Relaxed structures: HfSe2

In a sheet of HfSe2, one Se atom in 32 was replaced by Cl, As or Te. All runs used one cell of 48 atoms, in which the atoms and the in-plane lattice relaxed.

A sheet of HfSe2, relaxed in r2SCAN:
48
Lattice="15.1019 0 0 -7.5509 13.0786 0 0 0 16.1719" pbc="T T F"
Se 1.888 1.09 6.535
Se 5.663 1.09 6.535
Se 9.439 1.09 6.535
Se 13.214 1.09 6.535
Se 0 4.36 6.535
Se 3.775 4.36 6.535
Se 7.551 4.36 6.535
Se 11.326 4.36 6.535
Se -1.888 7.629 6.535
Se 1.888 7.629 6.535
Se 5.663 7.629 6.535
Se 9.439 7.629 6.535
Se -3.775 10.899 6.535
Se 0 10.899 6.535
Se 3.775 10.899 6.535
Se 7.551 10.899 6.535
Hf 0 0 8.086
Hf 3.775 0 8.086
Hf 7.551 0 8.086
Hf 11.326 0 8.086
Hf -1.888 3.27 8.086
Hf 1.888 3.27 8.086
Hf 5.663 3.27 8.086
Hf 9.439 3.27 8.086
Hf -3.775 6.539 8.086
Hf 0 6.539 8.086
Hf 3.775 6.539 8.086
Hf 7.551 6.539 8.086
Hf -5.663 9.809 8.086
Hf -1.888 9.809 8.086
Hf 1.888 9.809 8.086
Hf 5.663 9.809 8.086
Se 0 2.18 9.637
Se 3.775 2.18 9.637
Se 7.551 2.18 9.637
Se 11.326 2.18 9.637
Se -1.888 5.449 9.637
Se 1.888 5.449 9.637
Se 5.663 5.449 9.637
Se 9.439 5.449 9.637
Se -3.775 8.719 9.637
Se 0 8.719 9.637
Se 3.775 8.719 9.637
Se 7.551 8.719 9.637
Se -5.663 11.989 9.637
Se -1.888 11.989 9.637
Se 1.888 11.989 9.637
Se 5.663 11.989 9.637

A sheet of HfSe2, relaxed in r2SCAN+D3(BJ):
48
Lattice="15.0426 0 0 -7.5213 13.0272 0 0 0 16.1719" pbc="T T F"
Se 1.88 1.086 6.53
Se 5.641 1.086 6.53
Se 9.402 1.086 6.53
Se 13.162 1.086 6.53
Se 0 4.342 6.53
Se 3.761 4.342 6.53
Se 7.521 4.342 6.53
Se 11.282 4.342 6.53
Se -1.88 7.599 6.53
Se 1.88 7.599 6.53
Se 5.641 7.599 6.53
Se 9.402 7.599 6.53
Se -3.761 10.856 6.53
Se 0 10.856 6.53
Se 3.761 10.856 6.53
Se 7.521 10.856 6.53
Hf 0 0 8.086
Hf 3.761 0 8.086
Hf 7.521 0 8.086
Hf 11.282 0 8.086
Hf -1.88 3.257 8.086
Hf 1.88 3.257 8.086
Hf 5.641 3.257 8.086
Hf 9.402 3.257 8.086
Hf -3.761 6.514 8.086
Hf 0 6.514 8.086
Hf 3.761 6.514 8.086
Hf 7.521 6.514 8.086
Hf -5.641 9.77 8.086
Hf -1.88 9.77 8.086
Hf 1.88 9.77 8.086
Hf 5.641 9.77 8.086
Se 0 2.171 9.642
Se 3.761 2.171 9.642
Se 7.521 2.171 9.642
Se 11.282 2.171 9.642
Se -1.88 5.428 9.642
Se 1.88 5.428 9.642
Se 5.641 5.428 9.642
Se 9.402 5.428 9.642
Se -3.761 8.685 9.642
Se 0 8.685 9.642
Se 3.761 8.685 9.642
Se 7.521 8.685 9.642
Se -5.641 11.942 9.642
Se -1.88 11.942 9.642
Se 1.88 11.942 9.642
Se 5.641 11.942 9.642

Cl substituting for Se in a sheet of HfSe2, 1 in 32, relaxed in r2SCAN:
48
Lattice="15.0607 0 0 -7.5303 13.0429 0 0 0 16.1719" pbc="T T F"
Se 5.601 1.074 6.545
Se 9.413 1.097 6.484
Se 13.225 1.074 6.545
Se 0.034 4.314 6.545
Se 3.731 4.314 6.545
Se 7.518 4.341 6.519
Se 11.308 4.341 6.519
Se -1.892 7.603 6.484
Se 1.883 7.598 6.49
Se 5.657 7.603 6.484
Se 9.413 7.623 6.519
Se -3.778 10.916 6.545
Se -0.009 10.874 6.49
Se 3.774 10.874 6.49
Se 7.543 10.916 6.545
Cl 1.883 1.087 6.736
Hf 7.557 0.007 8.045
Hf 11.269 0.007 8.045
Hf -0.02 6.541 8.045
Hf 3.785 6.541 8.045
Hf -1.875 9.755 8.045
Hf 1.883 9.782 8.027
Hf 5.64 9.755 8.045
Hf 5.65 3.262 8.1
Hf 9.413 3.271 8.074
Hf 13.175 3.262 8.1
Hf 7.539 6.517 8.074
Hf 11.287 6.517 8.074
Hf 9.413 9.779 8.1
Hf 1.883 3.375 8.199
Hf -3.667 12.986 8.199
Hf 7.432 12.986 8.199
Se 7.539 2.163 9.629
Se 11.287 2.163 9.629
Se -1.878 5.447 9.629
Se 5.643 5.447 9.629
Se 9.413 5.435 9.638
Se -3.752 8.693 9.629
Se 0.007 8.699 9.608
Se 3.758 8.699 9.608
Se 7.517 8.693 9.629
Se 1.883 11.948 9.608
Se 0.006 2.171 9.662
Se 3.76 2.171 9.662
Se 1.883 5.487 9.67
Se -1.837 11.93 9.67
Se 5.602 11.93 9.67
Se -5.648 11.963 9.662

Cl substituting for Se in a sheet of HfSe2, 1 in 32, relaxed in PBEsol:
48
Lattice="14.8091 0 0 -7.4046 12.8251 0 0 0 16.1719" pbc="T T F"
Se 5.506 1.058 6.526
Se 9.256 1.083 6.464
Se 13.006 1.058 6.526
Se 0.033 4.239 6.526
Se 3.669 4.239 6.526
Se 7.393 4.268 6.504
Se 11.119 4.268 6.504
Se -1.863 7.474 6.464
Se 1.851 7.47 6.466
Se 5.565 7.474 6.464
Se 9.256 7.495 6.504
Se -3.717 10.734 6.526
Se -0.01 10.693 6.466
Se 3.712 10.693 6.466
Se 7.419 10.734 6.526
Cl 1.851 1.069 6.732
Hf 7.43 0.006 8.042
Hf 11.081 0.006 8.042
Hf -0.018 6.432 8.042
Hf 3.72 6.432 8.042
Hf -1.843 9.593 8.042
Hf 1.851 9.619 8.02
Hf 5.546 9.593 8.042
Hf 5.557 3.208 8.102
Hf 9.256 3.216 8.077
Hf 12.955 3.208 8.102
Hf 7.413 6.408 8.077
Hf 11.099 6.408 8.077
Hf 9.256 9.615 8.102
Hf 1.851 3.312 8.196
Hf -3.61 12.772 8.196
Hf 7.313 12.772 8.196
Se 7.413 2.123 9.649
Se 11.098 2.123 9.649
Se -1.843 5.358 9.649
Se 5.546 5.358 9.649
Se -3.686 8.55 9.649
Se 7.388 8.55 9.649
Se 0.009 8.556 9.624
Se 3.693 8.556 9.624
Se 1.851 11.745 9.624
Se 0.004 2.135 9.684
Se 3.698 2.135 9.684
Se 9.256 5.344 9.661
Se 1.851 5.403 9.685
Se -1.8 11.727 9.685
Se 5.502 11.727 9.685
Se -5.553 11.762 9.684

As substituting for Se in a sheet of HfSe2, 1 in 32, relaxed in r2SCAN:
48
Lattice="15.0556 0 0 -7.5278 13.0385 0 0 0 16.1719" pbc="T T F"
As 1.882 1.087 6.483
Se 5.658 1.094 6.522
Se 9.41 1.083 6.54
Se 13.161 1.094 6.522
Se 7.53 4.348 6.533
Se 11.289 4.348 6.533
Se -0.013 4.353 6.522
Se 3.777 4.353 6.522
Se -1.879 7.607 6.54
Se 1.882 7.606 6.537
Se 5.643 7.607 6.54
Se 9.41 7.603 6.533
Se -3.764 10.851 6.522
Se 0 10.865 6.537
Se 3.764 10.865 6.537
Se 7.528 10.851 6.522
Hf 0.054 0.031 8.041
Hf 3.71 0.031 8.041
Hf 1.882 3.198 8.041
Hf 7.512 -0.001 8.099
Hf 11.308 -0.001 8.099
Hf -1.873 3.254 8.086
Hf 5.637 3.254 8.086
Hf 9.41 3.256 8.086
Hf -3.761 6.521 8.086
Hf 0.009 6.506 8.099
Hf 3.755 6.506 8.099
Hf 7.525 6.521 8.086
Hf -5.646 9.789 8.086
Hf -1.889 9.793 8.099
Hf 1.882 9.779 8.096
Hf 5.653 9.793 8.099
Se -0.012 2.18 9.648
Se 3.776 2.18 9.648
Se 7.528 2.175 9.649
Se 11.291 2.175 9.649
Se -1.884 5.432 9.649
Se 1.882 5.416 9.641
Se 5.648 5.432 9.649
Se 9.41 5.433 9.646
Se -3.765 8.691 9.649
Se 0 8.692 9.65
Se 3.764 8.692 9.65
Se 7.529 8.691 9.649
Se -5.646 11.938 9.648
Se -1.897 11.96 9.641
Se 1.882 11.952 9.65
Se 5.66 11.96 9.641

As substituting for Se in a sheet of HfSe2, 1 in 32, relaxed in PBEsol:
48
Lattice="14.8001 0 0 -7.4001 12.8173 0 0 0 16.1719" pbc="T T F"
As 1.85 1.068 6.46
Se 5.565 1.076 6.501
Se 9.25 1.063 6.522
Se 12.936 1.076 6.501
Se -0.014 4.281 6.501
Se 3.714 4.281 6.501
Se 7.402 4.273 6.513
Se 11.098 4.273 6.513
Se -1.846 7.479 6.522
Se 1.85 7.477 6.522
Se 5.546 7.479 6.522
Se 9.25 7.475 6.513
Se -3.7 10.665 6.501
Se 0 10.681 6.522
Se 3.7 10.681 6.522
Se 7.4 10.665 6.501
Hf 0.048 0.028 8.036
Hf 3.652 0.028 8.036
Hf 1.85 3.149 8.036
Hf 7.383 0 8.101
Hf 11.117 0 8.101
Hf -1.84 3.199 8.086
Hf 5.54 3.199 8.086
Hf 9.25 3.2 8.085
Hf -3.696 6.411 8.085
Hf 0.009 6.394 8.101
Hf 3.691 6.394 8.101
Hf 7.396 6.411 8.085
Hf -5.55 9.624 8.086
Hf -1.858 9.628 8.101
Hf 1.85 9.613 8.101
Hf 5.558 9.628 8.101
Se -0.01 2.142 9.662
Se 3.711 2.142 9.662
Se 7.4 2.14 9.669
Se 11.1 2.14 9.669
Se -1.853 5.339 9.669
Se 1.85 5.314 9.661
Se 5.553 5.339 9.669
Se 9.25 5.341 9.664
Se -3.703 8.543 9.669
Se -0.002 8.544 9.671
Se 3.702 8.544 9.671
Se 7.403 8.543 9.669
Se -5.55 11.737 9.662
Se -1.873 11.762 9.661
Se 1.85 11.751 9.671
Se 5.573 11.762 9.661

Te substituting for Se in a sheet of HfSe2, 1 in 32, relaxed in r2SCAN:
48
Lattice="15.1297 0 0 -7.5649 13.1027 0 0 0 16.1719" pbc="T T F"
Te 1.891 1.092 6.206
Se 5.708 1.098 6.536
Se 13.205 1.098 6.536
Se -0.022 4.394 6.536
Se 3.804 4.394 6.536
Se -3.77 10.887 6.536
Se 7.553 10.887 6.536
Se 9.456 1.098 6.553
Se 7.575 4.373 6.553
Se 11.337 4.373 6.553
Se -1.896 7.64 6.553
Se 1.891 7.649 6.556
Se 5.679 7.64 6.553
Se 9.456 7.632 6.553
Se 0.005 10.916 6.556
Se 3.777 10.916 6.556
Hf 7.572 0 8.1
Hf 11.34 0 8.1
Hf 1.891 3.31 8.066
Hf 5.679 3.279 8.086
Hf 9.456 3.276 8.111
Hf 13.233 3.279 8.086
Hf -3.783 6.551 8.111
Hf -0.004 6.558 8.1
Hf 3.786 6.558 8.1
Hf 7.565 6.551 8.111
Hf -1.888 9.821 8.1
Hf 1.891 9.827 8.108
Hf 5.67 9.821 8.1
Hf 9.456 9.82 8.086
Hf -3.752 13.085 8.066
Hf 7.535 13.085 8.066
Se 0.021 2.172 9.595
Se 3.762 2.172 9.595
Se 1.891 5.461 9.637
Se -5.674 12.035 9.595
Se -1.89 12.01 9.637
Se 5.672 12.01 9.637
Se 7.559 2.186 9.65
Se 11.353 2.186 9.65
Se -1.89 5.453 9.65
Se 5.672 5.453 9.65
Se 9.456 5.459 9.659
Se -3.787 8.739 9.65
Se -0.001 8.734 9.655
Se 3.784 8.734 9.655
Se 7.57 8.739 9.65
Se 1.891 12.013 9.655

Te substituting for Se in a sheet of HfSe2, 1 in 32, relaxed in PBEsol:
48
Lattice="14.8793 0 0 -7.4397 12.8859 0 0 0 16.1719" pbc="T T F"
Te 1.86 1.074 6.203
Se 5.607 1.082 6.519
Se 9.3 1.081 6.531
Se 12.992 1.082 6.519
Se -0.021 4.315 6.519
Se 3.74 4.315 6.519
Se 7.449 4.301 6.534
Se 11.15 4.301 6.534
Se -1.867 7.513 6.531
Se 1.86 7.523 6.534
Se 5.586 7.513 6.531
Se 9.3 7.506 6.534
Se -3.713 10.71 6.519
Se 0.005 10.735 6.534
Se 3.715 10.735 6.534
Se 7.433 10.71 6.519
Hf 7.446 0 8.096
Hf 11.153 0 8.096
Hf 5.586 3.225 8.087
Hf 9.3 3.222 8.11
Hf 13.013 3.225 8.087
Hf 1.86 3.254 8.075
Hf -3.72 6.443 8.11
Hf -0.004 6.448 8.096
Hf 3.723 6.448 8.096
Hf 7.44 6.443 8.11
Hf -1.857 9.659 8.096
Hf 1.86 9.664 8.106
Hf 5.577 9.659 8.096
Hf 9.3 9.657 8.087
Hf -3.692 12.87 8.075
Hf 7.411 12.87 8.075
Se 0.019 2.137 9.621
Se 3.701 2.137 9.621
Se -5.58 11.834 9.621
Se 7.435 2.148 9.668
Se 11.164 2.148 9.668
Se -1.858 5.365 9.668
Se 1.86 5.373 9.653
Se 5.578 5.365 9.668
Se 9.3 5.369 9.676
Se -3.723 8.595 9.668
Se -0.002 8.589 9.67
Se 3.722 8.589 9.67
Se 7.442 8.595 9.668
Se -1.856 11.81 9.653
Se 1.86 11.815 9.67
Se 5.576 11.81 9.653

Te substituting for Se in a sheet of HfSe2, 1 in 32, relaxed in r2SCAN+D3(BJ):
48
Lattice="15.0697 0 0 -7.5348 13.0507 0 0 0 16.1719" pbc="T T F"
Te 1.884 1.088 6.203
Se 5.685 1.093 6.531
Se 9.419 1.093 6.549
Se 13.152 1.093 6.531
Se -0.022 4.376 6.531
Se 3.789 4.376 6.531
Se 7.545 4.356 6.548
Se 11.292 4.356 6.548
Se -1.889 7.61 6.549
Se 5.656 7.61 6.549
Se 9.419 7.602 6.548
Se -3.756 10.844 6.531
Se 7.523 10.844 6.531
Se 1.884 7.619 6.551
Se 0.005 10.873 6.551
Se 3.762 10.873 6.551
Hf 7.542 0 8.1
Hf 11.295 0 8.1
Hf 1.884 3.297 8.066
Hf 5.657 3.266 8.086
Hf 9.419 3.263 8.11
Hf 13.18 3.266 8.086
Hf -3.768 6.525 8.11
Hf -0.004 6.532 8.1
Hf 3.771 6.532 8.1
Hf 7.535 6.525 8.11
Hf -1.88 9.782 8.1
Hf 1.884 9.788 8.108
Hf 5.648 9.782 8.1
Hf 9.419 9.781 8.086
Hf -3.738 13.034 8.066
Hf 7.506 13.034 8.066
Se 0.02 2.163 9.6
Se 3.747 2.163 9.6
Se 1.884 5.439 9.641
Se -5.651 11.986 9.6
Se -1.883 11.963 9.641
Se 5.65 11.963 9.641
Se 7.529 2.177 9.655
Se 11.308 2.177 9.655
Se -1.882 5.432 9.655
Se 5.65 5.432 9.655
Se 9.419 5.438 9.663
Se -3.772 8.705 9.655
Se -0.002 8.7 9.66
Se 3.769 8.7 9.66
Se 7.539 8.705 9.655
Se 1.884 11.965 9.66
